Relaxed structures: CaLa2O4

In CaLa2O4, every La atom was replaced by Y, Ce or Bi. Each began in the structure of CaLa2O4, and the atoms and the lattice relaxed within its symmetry.

CaLa2O4 (Fd-3m), relaxed in PBEsol (VASP):
{"group": "Fd-3m", "origin": 2, "cell": {"a": 10.067}, "sites": [["Ca", "8a", 0.125, 0.125, 0.125], ["La", "16d", 0, 0, 0.5], ["O", "32e", 0.0101, 0.0101, 0.7399]]}

CaLa2O4 (Fd-3m), relaxed in AM05 (Quantum ESPRESSO):
{"group": "Fd-3m", "origin": 2, "cell": {"a": 10.103}, "sites": [["Ca", "8a", 0.125, 0.125, 0.125], ["La", "16d", 0, 0, 0.5], ["O", "32e", 0.0101, 0.0101, 0.7399]]}

CaLa2O4 (Fd-3m), relaxed in BEEF-vdW (VASP):
{"group": "Fd-3m", "origin": 2, "cell": {"a": 10.225}, "sites": [["Ca", "8a", 0.125, 0.125, 0.125], ["La", "16d", 0, 0, 0.5], ["O", "32e", 0.0101, 0.0101, 0.7399]]}

CaY2O4 (Fd-3m), relaxed in PBEsol (VASP):
{"group": "Fd-3m", "origin": 2, "cell": {"a": 9.545}, "sites": [["Ca", "8a", 0.125, 0.125, 0.125], ["O", "32e", 0.013, 0.013, 0.737], ["Y", "16d", 0, 0, 0.5]]}

CaCe2O4 (Fd-3m), spin-polarized, relaxed in BEEF-vdW (VASP):
{"group": "Fd-3m", "origin": 2, "cell": {"a": 10.096}, "sites": [["Ca", "8a", 0.125, 0.125, 0.125], ["Ce", "16d", 0, 0, 0.5], ["O", "32e", 0.0103, 0.0103, 0.7397]]}

CaCe2O4 (Fd-3m), spin-polarized, relaxed in r2SCAN (VASP):
{"group": "Fd-3m", "origin": 2, "cell": {"a": 10.008}, "sites": [["Ca", "8a", 0.125, 0.125, 0.125], ["Ce", "16d", 0, 0, 0.5], ["O", "32e", 0.0104, 0.0104, 0.7396]]}

CaBi2O4 (Fd-3m), unstable to distortion according to a learned potential, relaxed in PBEsol (VASP):
{"group": "Fd-3m", "origin": 2, "cell": {"a": 9.897}, "sites": [["Bi", "16d", 0, 0, 0.5], ["Ca", "8a", 0.125, 0.125, 0.125], ["O", "32e", 0.0075, 0.0075, 0.7425]]}

CaBi2O4 (Fd-3m), unstable to distortion according to a learned potential, relaxed in AM05 (Quantum ESPRESSO):
{"group": "Fd-3m", "origin": 2, "cell": {"a": 9.916}, "sites": [["Bi", "16d", 0, 0, 0.5], ["Ca", "8a", 0.125, 0.125, 0.125], ["O", "32e", 0.0076, 0.0076, 0.7424]]}

CaBi2O4 (Fd-3m), unstable to distortion according to a learned potential, relaxed in r2SCAN (VASP):
{"group": "Fd-3m", "origin": 2, "cell": {"a": 9.945}, "sites": [["Bi", "16d", 0, 0, 0.5], ["Ca", "8a", 0.125, 0.125, 0.125], ["O", "32e", 0.0081, 0.0081, 0.7419]]}

CaY2O4 (Fd-3m), held on the lattice of CaLa2O4, relaxed in PBEsol (VASP):
{"group": "Fd-3m", "origin": 2, "cell": {"a": 10.067}, "sites": [["Ca", "8a", 0.125, 0.125, 0.125], ["O", "32e", 0.0162, 0.0162, 0.7338], ["Y", "16d", 0, 0, 0.5]]}

CaY2O4 (Fd-3m), held on the lattice of CaLa2O4, relaxed in r2SCAN (VASP):
{"group": "Fd-3m", "origin": 2, "cell": {"a": 10.143}, "sites": [["Ca", "8a", 0.125, 0.125, 0.125], ["O", "32e", 0.0164, 0.0164, 0.7336], ["Y", "16d", 0, 0, 0.5]]}
